Relaxed structures: Cd8Zn8SeO15

A second Se atom was put on O sites at different distances from the first, in Se-doped CdZnO2. All runs used one cell of 32 atoms, in which the atoms and the lattice relaxed.

Cd8Zn8SeO15 (R3m), spin-polarized, relaxed in r2SCAN:
{"group": "R3m", "cell": {"a": 6.794, "c": 34.647}, "sites": [["Cd", "3a", 0, 0, 0.2601], ["Cd", "3a", 0, 0, 0.4938], ["Cd", "9b", 0.0078, 0.5039, 0.2554], ["Cd", "9b", 0.186, 0.372, 0.8364], ["O", "3a", 0, 0, 0.0606], ["O", "3a", 0, 0, 0.3219], ["O", "3a", 0, 0, 0.5583], ["O", "9b", 0.0007, 0.5004, 0.3194], ["O", "9b", 0.0045, 0.5023, 0.8023], ["O", "9b", 0.0054, 0.5027, 0.0596], ["O", "9b", 0.1702, 0.3404, 0.8983], ["Se", "3a", 0, 0, 0.803], ["Zn", "3a", 0, 0, 0.0039], ["Zn", "3a", 0, 0, 0.7355], ["Zn", "9b", 0.0014, 0.5007, 0.0034], ["Zn", "9b", 0.003, 0.5015, 0.7462]]}

Cd8Zn8SeO15 (R3m), spin-polarized, relaxed in PBEsol:
{"group": "R3m", "cell": {"a": 6.769, "c": 34.575}, "sites": [["Cd", "3a", 0, 0, 0.2601], ["Cd", "3a", 0, 0, 0.4942], ["Cd", "9b", 0.0082, 0.5041, 0.2555], ["Cd", "9b", 0.1859, 0.3717, 0.8366], ["O", "3a", 0, 0, 0.0607], ["O", "3a", 0, 0, 0.3218], ["O", "3a", 0, 0, 0.5583], ["O", "9b", 0.0005, 0.5003, 0.3193], ["O", "9b", 0.0039, 0.502, 0.8024], ["O", "9b", 0.0058, 0.5029, 0.0597], ["O", "9b", 0.17, 0.34, 0.8982], ["Se", "3a", 0, 0, 0.8028], ["Zn", "3a", 0, 0, 0.0038], ["Zn", "3a", 0, 0, 0.7352], ["Zn", "9b", 0.0011, 0.5005, 0.0032], ["Zn", "9b", 0.003, 0.5015, 0.7462]]}

Cd4Zn4SeO7 (Cm), close pair, relaxed in r2SCAN:
{"group": "Cm", "cell": {"a": 11.979, "b": 6.931, "c": 12.294, "beta": 109.19}, "sites": [["Cd", "2a", 0.0041, 0.5, 0.0192], ["Cd", "2a", 0.2382, 0.5, 0.7259], ["Cd", "2a", 0.2495, 0, 0.7368], ["Cd", "2a", 0.4671, 0.5, 0.9728], ["Cd", "4b", 0.2542, 0.2788, 0.9971], ["Cd", "4b", 0.4971, 0.2426, 0.7385], ["O", "2a", 0.1829, 0, 0.5431], ["O", "2a", 0.1841, 0.5, 0.5416], ["O", "2a", 0.1971, 0.5, 0.0959], ["O", "2a", 0.4286, 0.5, 0.7923], ["O", "2a", 0.4413, 0.5, 0.3167], ["O", "2a", 0.4426, 0, 0.8248], ["O", "4b", 0.1899, 0.2546, 0.3231], ["O", "4b", 0.1902, 0.2531, 0.8097], ["O", "4b", 0.4326, 0.2538, 0.5477], ["O", "4b", 0.4448, 0.2625, 0.0813], ["Se", "2a", 0.1827, 0, 0.0835], ["Se", "2a", 0.4448, 0, 0.3134], ["Zn", "2a", 0.0036, 0.5, 0.5136], ["Zn", "2a", 0.2414, 0, 0.2883], ["Zn", "2a", 0.2569, 0.5, 0.2639], ["Zn", "2a", 0.4984, 0.5, 0.4894], ["Zn", "4b", 0.0114, 0.2142, 0.2484], ["Zn", "4b", 0.248, 0.2536, 0.4935]]}

Cd4Zn4SeO7 (Cm), close pair, relaxed in PBEsol:
{"group": "Cm", "cell": {"a": 11.92, "b": 6.912, "c": 12.255, "beta": 109.1}, "sites": [["Cd", "2a", 0.0047, 0.5, 0.0179], ["Cd", "2a", 0.2374, 0.5, 0.7263], ["Cd", "2a", 0.2491, 0, 0.7367], ["Cd", "2a", 0.4692, 0.5, 0.9721], ["Cd", "4b", 0.255, 0.2784, 0.997], ["Cd", "4b", 0.4967, 0.2418, 0.7379], ["O", "2a", 0.1824, 0, 0.5434], ["O", "2a", 0.1831, 0.5, 0.5418], ["O", "2a", 0.1976, 0.5, 0.0956], ["O", "2a", 0.4284, 0.5, 0.7917], ["O", "2a", 0.4411, 0.5, 0.3168], ["O", "2a", 0.442, 0, 0.8245], ["O", "4b", 0.1899, 0.2525, 0.8101], ["O", "4b", 0.1899, 0.2557, 0.3235], ["O", "4b", 0.4319, 0.2541, 0.5473], ["O", "4b", 0.4461, 0.2626, 0.0807], ["Se", "2a", 0.1846, 0, 0.0852], ["Se", "2a", 0.4446, 0, 0.3125], ["Zn", "2a", 0.0027, 0.5, 0.5135], ["Zn", "2a", 0.2412, 0, 0.29], ["Zn", "2a", 0.2569, 0.5, 0.2639], ["Zn", "2a", 0.4981, 0.5, 0.4899], ["Zn", "4b", 0.0115, 0.2136, 0.248], ["Zn", "4b", 0.2477, 0.2535, 0.4946]]}

Cd4Zn4SeO7 (Cm), middle pair, relaxed in r2SCAN:
{"group": "Cm", "cell": {"a": 11.606, "b": 6.963, "c": 12.135, "beta": 105.54}, "sites": [["Cd", "2a", 0.2634, 0.5, 0.2762], ["Cd", "2a", 0.2664, 0, 0.2934], ["Cd", "2a", 0.4818, 0, 0.9901], ["Cd", "2a", 0.4915, 0.5, 0.9058], ["Cd", "4b", 0.0165, 0.2622, 0.2713], ["Cd", "4b", 0.2292, 0.2215, 0.0274], ["O", "2a", 0.0594, 0, 0.6865], ["O", "2a", 0.0597, 0.5, 0.6688], ["O", "2a", 0.0719, 0.5, 0.1799], ["O", "2a", 0.2872, 0, 0.921], ["O", "2a", 0.3247, 0.5, 0.4681], ["O", "2a", 0.3291, 0, 0.4748], ["O", "4b", 0.049, 0.2799, 0.8945], ["O", "4b", 0.076, 0.2474, 0.4604], ["O", "4b", 0.3104, 0.2438, 0.6855], ["O", "4b", 0.325, 0.2432, 0.2098], ["Se", "2a", 0.0662, 0, 0.1389], ["Se", "2a", 0.2817, 0.5, 0.9175], ["Zn", "2a", 0.0082, 0, 0.517], ["Zn", "2a", 0.0087, 0.5, 0.5036], ["Zn", "2a", 0.2383, 0.5, 0.7155], ["Zn", "2a", 0.2427, 0, 0.7524], ["Zn", "4b", 0.2585, 0.2487, 0.5181], ["Zn", "4b", 0.4949, 0.2313, 0.7282]]}

Cd4Zn4SeO7 (Cm), middle pair, relaxed in PBEsol:
{"group": "Cm", "cell": {"a": 11.598, "b": 6.907, "c": 12.152, "beta": 106.12}, "sites": [["Cd", "2a", 0.0131, 0.5, 0.0082], ["Cd", "2a", 0.0207, 0, 0.0912], ["Cd", "2a", 0.2341, 0.5, 0.7062], ["Cd", "2a", 0.2375, 0, 0.7244], ["Cd", "4b", 0.2692, 0.2847, 0.9724], ["Cd", "4b", 0.4833, 0.2401, 0.7284], ["O", "2a", 0.1711, 0.5, 0.5253], ["O", "2a", 0.175, 0, 0.5329], ["O", "2a", 0.2073, 0.5, 0.0792], ["O", "2a", 0.4293, 0, 0.819], ["O", "2a", 0.4383, 0.5, 0.3144], ["O", "2a", 0.4405, 0, 0.3307], ["O", "4b", 0.1753, 0.2574, 0.7905], ["O", "4b", 0.1882, 0.2556, 0.3144], ["O", "4b", 0.4239, 0.2525, 0.5398], ["O", "4b", 0.4512, 0.226, 0.1041], ["Se", "2a", 0.2305, 0, 0.0853], ["Se", "2a", 0.4343, 0.5, 0.8622], ["Zn", "2a", 0.255, 0.5, 0.2478], ["Zn", "2a", 0.261, 0, 0.2869], ["Zn", "2a", 0.4913, 0.5, 0.484], ["Zn", "2a", 0.4914, 0, 0.4964], ["Zn", "4b", 0.0027, 0.2648, 0.2708], ["Zn", "4b", 0.2411, 0.2505, 0.4825]]}

Cd4Zn4SeO7 (R3m), far pair, relaxed in r2SCAN:
{"group": "R3m", "cell": {"a": 6.918, "c": 34.886}, "sites": [["Cd", "3a", 0, 0, 0.2409], ["Cd", "3a", 0, 0, 0.9997], ["Cd", "9b", 0.0377, 0.5189, 0.9982], ["Cd", "9b", 0.1675, 0.335, 0.5796], ["O", "3a", 0, 0, 0.1788], ["O", "3a", 0, 0, 0.9378], ["O", "9b", 0.0094, 0.5047, 0.936], ["O", "9b", 0.0112, 0.5056, 0.6944], ["O", "9b", 0.1699, 0.3397, 0.774], ["O", "9b", 0.17, 0.3399, 0.5162], ["Se", "3a", 0, 0, 0.438], ["Se", "3a", 0, 0, 0.6973], ["Zn", "3a", 0, 0, 0.505], ["Zn", "3a", 0, 0, 0.7646], ["Zn", "9b", 0.0408, 0.5204, 0.7503], ["Zn", "9b", 0.1676, 0.3353, 0.8306]]}

Cd4Zn4SeO7 (R3m), far pair, relaxed in PBEsol:
{"group": "R3m", "cell": {"a": 6.894, "c": 34.79}, "sites": [["Cd", "3a", 0, 0, 0.4995], ["Cd", "3a", 0, 0, 0.7409], ["Cd", "9b", 0.0377, 0.5188, 0.4981], ["Cd", "9b", 0.1674, 0.3349, 0.0795], ["O", "3a", 0, 0, 0.4377], ["O", "3a", 0, 0, 0.6788], ["O", "9b", 0.0093, 0.5047, 0.436], ["O", "9b", 0.0114, 0.5057, 0.1944], ["O", "9b", 0.1697, 0.3394, 0.274], ["O", "9b", 0.17, 0.34, 0.0162], ["Se", "3a", 0, 0, 0.1972], ["Se", "3a", 0, 0, 0.9381], ["Zn", "3a", 0, 0, 0.0053], ["Zn", "3a", 0, 0, 0.2646], ["Zn", "9b", 0.0408, 0.5204, 0.2504], ["Zn", "9b", 0.1674, 0.3349, 0.3308]]}
